Relaxed structures: ZnSiAs2

In ZnSiAs2, one Zn atom in 10 was replaced by Mn, Ge or Se. All runs used one cell of 40 atoms, in which the atoms and the lattice relaxed.

ZnSiAs2 (I-42d), relaxed in HSE06:
{"group": "I-42d", "cell": {"a": 5.631, "c": 10.934}, "sites": [["As", "8d", 0.2344, 0.25, 0.625], ["Si", "4b", 0, 0, 0.5], ["Zn", "4a", 0, 0, 0]]}

Mn substituting for Zn in ZnSiAs2 (I-42d), 1 in 10, spin-polarized, relaxed in HSE06:
{"group": "I-4", "cell": {"a": 12.631, "c": 10.929}, "sites": [["As", "8g", 0.0442, 0.8533, 0.6247], ["As", "8g", 0.0476, 0.3392, 0.8773], ["As", "8g", 0.0535, 0.3568, 0.3754], ["As", "8g", 0.0548, 0.8469, 0.126], ["As", "8g", 0.2432, 0.2529, 0.6252], ["Mn", "2d", 0, 0.5, 0.75], ["Si", "2b", 0, 0, 0.5], ["Si", "2c", 0, 0.5, 0.25], ["Si", "8g", 0.0998, 0.1981, 0.7497], ["Si", "8g", 0.1001, 0.7012, 0.0008], ["Zn", "2a", 0, 0, 0], ["Zn", "8g", 0.1, 0.7002, 0.4994], ["Zn", "8g", 0.1009, 0.2009, 0.2505]]}

Mn substituting for Zn in ZnSiAs2 (I-42d), 1 in 10, spin-polarized, relaxed in PBEsol:
{"group": "I-4", "cell": {"a": 12.513, "c": 10.905}, "sites": [["As", "8g", 0.046, 0.8522, 0.6248], ["As", "8g", 0.0477, 0.3434, 0.8747], ["As", "8g", 0.0524, 0.3547, 0.3753], ["As", "8g", 0.0532, 0.8478, 0.1256], ["As", "8g", 0.2457, 0.2518, 0.6246], ["Mn", "2d", 0, 0.5, 0.75], ["Si", "2b", 0, 0, 0.5], ["Si", "2c", 0, 0.5, 0.25], ["Si", "8g", 0.1, 0.7007, 0.0003], ["Si", "8g", 0.1002, 0.1985, 0.7495], ["Zn", "2a", 0, 0, 0], ["Zn", "8g", 0.0997, 0.6995, 0.5003], ["Zn", "8g", 0.1007, 0.2006, 0.2504]]}

Mn substituting for Zn in ZnSiAs2 (I-42d), 1 in 10, spin-polarized, relaxed in r2SCAN:
{"group": "I-4", "cell": {"a": 12.569, "c": 10.924}, "sites": [["As", "8g", 0.0452, 0.8527, 0.6247], ["As", "8g", 0.0479, 0.3409, 0.8767], ["As", "8g", 0.0529, 0.3556, 0.3753], ["As", "8g", 0.0538, 0.8474, 0.1259], ["As", "8g", 0.2444, 0.2523, 0.6251], ["Mn", "2d", 0, 0.5, 0.75], ["Si", "2b", 0, 0, 0.5], ["Si", "2c", 0, 0.5, 0.25], ["Si", "8g", 0.0999, 0.1983, 0.7497], ["Si", "8g", 0.1001, 0.701, 0.0007], ["Zn", "2a", 0, 0, 0], ["Zn", "8g", 0.0999, 0.7001, 0.4996], ["Zn", "8g", 0.1009, 0.2007, 0.2505]]}

Mn substituting for Zn in ZnSiAs2 (I-42d), 1 in 10, spin-polarized, relaxed in r2SCAN+rVV10:
{"group": "I-4", "cell": {"a": 12.526, "c": 10.888}, "sites": [["As", "8g", 0.0455, 0.8526, 0.6247], ["As", "8g", 0.048, 0.3411, 0.8767], ["As", "8g", 0.0528, 0.3554, 0.3753], ["As", "8g", 0.0536, 0.8475, 0.1259], ["As", "8g", 0.2446, 0.2522, 0.6251], ["Mn", "2d", 0, 0.5, 0.75], ["Si", "2b", 0, 0, 0.5], ["Si", "2c", 0, 0.5, 0.25], ["Si", "8g", 0.0999, 0.1982, 0.7497], ["Si", "8g", 0.1001, 0.701, 0.0007], ["Zn", "2a", 0, 0, 0], ["Zn", "8g", 0.0999, 0.7001, 0.4996], ["Zn", "8g", 0.1009, 0.2008, 0.2505]]}

Ge substituting for Zn in ZnSiAs2 (I-42d), 1 in 10, relaxed in HSE06:
{"group": "I-4", "cell": {"a": 12.688, "c": 10.921}, "sites": [["As", "8g", 0.0453, 0.8537, 0.6244], ["As", "8g", 0.0498, 0.3333, 0.8823], ["As", "8g", 0.0534, 0.8466, 0.1267], ["As", "8g", 0.0539, 0.3574, 0.3755], ["As", "8g", 0.242, 0.2528, 0.6258], ["Ge", "2d", 0, 0.5, 0.75], ["Si", "2b", 0, 0, 0.5], ["Si", "2c", 0, 0.5, 0.25], ["Si", "8g", 0.0989, 0.1961, 0.7494], ["Si", "8g", 0.1005, 0.7021, 0.0015], ["Zn", "2a", 0, 0, 0], ["Zn", "8g", 0.0994, 0.7017, 0.4978], ["Zn", "8g", 0.102, 0.2021, 0.2502]]}

Ge substituting for Zn in ZnSiAs2 (I-42d), 1 in 10, relaxed in PBEsol:
{"group": "I-4", "cell": {"a": 12.58, "c": 10.915}, "sites": [["As", "8g", 0.0475, 0.8527, 0.6244], ["As", "8g", 0.0508, 0.3356, 0.8829], ["As", "8g", 0.0518, 0.8478, 0.1264], ["As", "8g", 0.0529, 0.3551, 0.375], ["As", "8g", 0.2442, 0.2519, 0.6258], ["Ge", "2d", 0, 0.5, 0.75], ["Si", "2b", 0, 0, 0.5], ["Si", "2c", 0, 0.5, 0.25], ["Si", "8g", 0.0988, 0.1964, 0.7491], ["Si", "8g", 0.101, 0.7019, 0.0019], ["Zn", "2a", 0, 0, 0], ["Zn", "8g", 0.0992, 0.702, 0.4975], ["Zn", "8g", 0.1017, 0.2018, 0.2499]]}

Ge substituting for Zn in ZnSiAs2 (I-42d), 1 in 10, relaxed in r2SCAN:
{"group": "I-4", "cell": {"a": 12.629, "c": 10.924}, "sites": [["As", "8g", 0.0464, 0.8531, 0.6243], ["As", "8g", 0.0505, 0.3342, 0.8829], ["As", "8g", 0.0524, 0.8472, 0.1267], ["As", "8g", 0.0533, 0.3561, 0.3754], ["As", "8g", 0.2431, 0.2524, 0.6259], ["Ge", "2d", 0, 0.5, 0.75], ["Si", "2b", 0, 0, 0.5], ["Si", "2c", 0, 0.5, 0.25], ["Si", "8g", 0.0988, 0.1963, 0.7494], ["Si", "8g", 0.1006, 0.7021, 0.0017], ["Zn", "2a", 0, 0, 0], ["Zn", "8g", 0.0994, 0.7019, 0.4974], ["Zn", "8g", 0.1019, 0.2019, 0.2502]]}

Ge substituting for Zn in ZnSiAs2 (I-42d), 1 in 10, relaxed in r2SCAN+rVV10:
{"group": "I-4", "cell": {"a": 12.586, "c": 10.883}, "sites": [["As", "8g", 0.0467, 0.853, 0.6243], ["As", "8g", 0.0507, 0.3344, 0.8829], ["As", "8g", 0.0522, 0.8473, 0.1266], ["As", "8g", 0.0532, 0.3559, 0.3753], ["As", "8g", 0.2433, 0.2522, 0.6259], ["Ge", "2d", 0, 0.5, 0.75], ["Si", "2b", 0, 0, 0.5], ["Si", "2c", 0, 0.5, 0.25], ["Si", "8g", 0.0988, 0.1962, 0.7493], ["Si", "8g", 0.1007, 0.7021, 0.0016], ["Zn", "2a", 0, 0, 0], ["Zn", "8g", 0.0993, 0.7019, 0.4975], ["Zn", "8g", 0.1019, 0.202, 0.2501]]}

Se substituting for Zn in ZnSiAs2 (I-42d), 1 in 10, relaxed in HSE06:
40
Lattice="8.4877 -2.8373 5.3926 -8.5363 2.8375 5.4679 -2.8273 -8.5553 -5.4179" pbc="T T T"
Si 0.063 -8.59 -2.781
Se -3.328 -6.195 -2.345
As 1.459 -9.887 -1.367
As -1.331 -7.355 -1.332
As -4.442 -3.992 -1.256
Zn -0.005 -5.627 -0.065
Si 2.839 -8.488 -0.031
Zn -5.685 -5.702 0.04
Si -2.839 -2.801 -0.024
As 4.017 -10.19 1.214
As 1.5 -7.064 1.322
As -1.543 -4.265 1.318
As 1.526 -1.451 1.332
As -4.156 -7.119 1.358
As -7.199 -4.276 1.365
As -4.225 -1.468 1.366
Zn 0.006 -8.469 2.709
Si -2.846 -5.689 2.715
Si 2.779 -5.56 2.657
Zn -5.703 -2.894 2.747
Zn -0.072 -2.811 2.682
Si -2.943 -0.065 2.754
As 7.122 -4.352 4.009
As 1.354 -4.278 4.032
As -1.399 -6.965 4.083
As -4.234 -4.353 4.106
As -7.083 -1.317 4.069
As -1.463 -1.341 4.086
As -4.276 1.364 4.082
Zn -2.757 -8.576 5.354
Zn 2.806 -2.817 5.406
Si -5.669 0 5.426
Si -0.019 -0.029 5.436
Si -0.014 -5.597 5.451
Zn -2.773 -2.904 5.521
As -4.335 -1.407 6.775
As 1.357 -1.366 6.797
As -1.318 -4.307 6.905
Si 0.017 -2.822 8.081
Zn -2.825 0.006 8.142

Se substituting for Zn in ZnSiAs2 (I-42d), 1 in 10, relaxed in PBEsol:
40
Lattice="8.4334 -2.7985 5.4052 -8.4689 2.797 5.4597 -2.821 -8.4576 -5.422" pbc="T T T"
Si 0.032 -8.476 -2.776
Se -3.362 -6.088 -2.326
As 1.423 -9.795 -1.38
As -1.301 -7.213 -1.296
As -4.444 -3.969 -1.205
Si 2.799 -8.389 -0.054
Zn 0.018 -5.551 -0.04
Si -2.796 -2.765 -0.017
Zn -5.669 -5.678 0.06
As 3.979 -10.072 1.171
As 1.463 -6.989 1.328
As -1.495 -4.215 1.331
As 1.482 -1.427 1.332
As -4.154 -7.048 1.367
As -7.132 -4.233 1.359
As -4.221 -1.458 1.36
Si 2.773 -5.504 2.647
Zn -0.002 -8.382 2.702
Si -2.828 -5.624 2.715
Zn -5.662 -2.871 2.736
Zn -0.057 -2.777 2.686
Si -2.908 -0.062 2.74
As 7.081 -4.266 4.014
As 1.364 -4.21 4.036
As -1.381 -6.912 4.075
As -4.201 -4.269 4.101
As -7.028 -1.334 4.058
As -1.441 -1.35 4.085
As -4.242 1.371 4.072
Zn -2.738 -8.469 5.351
Si -0.01 -5.534 5.449
Zn 2.8 -2.784 5.409
Si -5.625 -0.005 5.418
Si -0.006 -0.016 5.429
Zn -2.733 -2.882 5.515
As -4.26 -1.399 6.761
As 1.376 -1.357 6.791
As -1.351 -4.299 6.926
Si 0.018 -2.802 8.074
Zn -2.805 -0.001 8.145

Se substituting for Zn in ZnSiAs2 (I-42d), 1 in 10, relaxed in r2SCAN:
40
Lattice="8.4642 -2.8183 5.4085 -8.5041 2.8125 5.4675 -2.8269 -8.4998 -5.4232" pbc="T T T"
Si 0.041 -8.528 -2.77
Se -3.349 -6.12 -2.339
As 1.44 -9.842 -1.376
As -1.309 -7.281 -1.299
As -4.455 -3.978 -1.219
Si 2.815 -8.437 -0.043
Zn 0.011 -5.593 -0.04
Si -2.817 -2.787 -0.019
Zn -5.691 -5.691 0.062
As 3.995 -10.115 1.202
As 1.485 -7.027 1.335
As -1.516 -4.24 1.329
As 1.5 -1.434 1.334
As -4.157 -7.082 1.366
As -7.173 -4.253 1.374
As -4.224 -1.464 1.364
Zn 0.003 -8.423 2.716
Si -2.837 -5.657 2.721
Si 2.784 -5.534 2.657
Zn -5.682 -2.881 2.745
Zn -0.058 -2.796 2.688
Si -2.926 -0.065 2.745
As 7.102 -4.311 4.018
As 1.364 -4.248 4.038
As -1.395 -6.943 4.089
As -4.222 -4.313 4.108
As -7.058 -1.334 4.073
As -1.447 -1.344 4.083
As -4.26 1.361 4.082
Zn -2.76 -8.52 5.367
Zn 2.805 -2.804 5.414
Si -5.652 -0.006 5.429
Si -0.005 -0.029 5.444
Si -0.01 -5.569 5.456
Zn -2.759 -2.882 5.508
As -4.298 -1.404 6.775
As 1.374 -1.366 6.807
As -1.32 -4.275 6.892
Si 0.024 -2.817 8.091
Zn -2.811 -0.004 8.15

Se substituting for Zn in ZnSiAs2 (I-42d), 1 in 10, relaxed in r2SCAN+rVV10:
40
Lattice="8.4364 -2.8076 5.3885 -8.4745 2.8036 5.4457 -2.8183 -8.4716 -5.4042" pbc="T T T"
Si 0.04 -8.501 -2.762
Se -3.344 -6.102 -2.334
As 1.436 -9.811 -1.372
As -1.303 -7.252 -1.297
As -4.441 -3.963 -1.218
Si 2.805 -8.407 -0.044
Zn 0.01 -5.572 -0.045
Si -2.805 -2.776 -0.022
Zn -5.668 -5.67 0.059
As 3.98 -10.088 1.188
As 1.476 -7 1.327
As -1.508 -4.226 1.321
As 1.492 -1.43 1.329
As -4.144 -7.057 1.359
As -7.145 -4.24 1.366
As -4.215 -1.462 1.357
Si 2.772 -5.511 2.645
Zn 0.005 -8.392 2.705
Si -2.827 -5.636 2.709
Zn -5.663 -2.874 2.734
Zn -0.062 -2.785 2.676
Si -2.918 -0.067 2.735
As 7.082 -4.291 4.003
As 1.356 -4.226 4.024
As -1.388 -6.918 4.072
As -4.205 -4.294 4.092
As -7.031 -1.33 4.055
As -1.443 -1.342 4.07
As -4.244 1.363 4.065
Zn -2.746 -8.488 5.344
Si -0.011 -5.547 5.438
Zn 2.798 -2.792 5.393
Si -5.63 -0.004 5.406
Si -0.004 -0.028 5.422
Zn -2.747 -2.876 5.493
As -4.278 -1.397 6.748
As 1.374 -1.359 6.78
As -1.324 -4.27 6.881
Si 0.026 -2.806 8.059
Zn -2.799 -0.002 8.119
